Relaxed structures: LiPd

One point defect at a time was put into LiPd: Li vacancy; Pd vacancy. The perfect cell has 36 atoms. Its lattice was held, and the atoms relaxed.

LiPd (P-6m2), relaxed in PBEsol (GPAW):
{"group": "P-6m2", "cell": {"a": 2.746, "c": 4.174}, "sites": [["Li", "1a", 0, 0, 0], ["Pd", "1d", "1/3", "2/3", 0.5]]}

A neutral Li vacancy in LiPd (P-6m2), 36-atom cell, relaxed in PBEsol (GPAW):
{"group": "P-6m2", "cell": {"a": 8.239, "c": 8.348}, "sites": [["Li", "1b", 0, 0, 0.5], ["Li", "1c", "1/3", "2/3", 0], ["Li", "1d", "1/3", "2/3", 0.5], ["Li", "1e", "2/3", "1/3", 0], ["Li", "1f", "2/3", "1/3", 0.5], ["Li", "6l", 0.3222, 0.0005, 0], ["Li", "6m", 0.0023, 0.3332, 0.5], ["Pd", "6n", 0.1099, 0.2199, 0.2516], ["Pd", "6n", 0.1106, 0.5553, 0.2483], ["Pd", "6n", 0.4446, 0.2223, 0.2512]]}

A neutral Pd vacancy in LiPd (P-6m2), 36-atom cell, relaxed in PBEsol (GPAW):
{"group": "P-6m2", "cell": {"a": 8.239, "c": 8.348}, "sites": [["Li", "6n", 0.2209, 0.1104, 0.2424], ["Li", "6n", 0.2228, 0.4456, 0.2512], ["Li", "6n", 0.5556, 0.1112, 0.2504], ["Pd", "1b", 0, 0, 0.5], ["Pd", "1c", "1/3", "2/3", 0], ["Pd", "1d", "1/3", "2/3", 0.5], ["Pd", "1e", "2/3", "1/3", 0], ["Pd", "1f", "2/3", "1/3", 0.5], ["Pd", "6l", 0.0006, 0.3343, 0], ["Pd", "6m", 0.3328, 0.0005, 0.5]]}
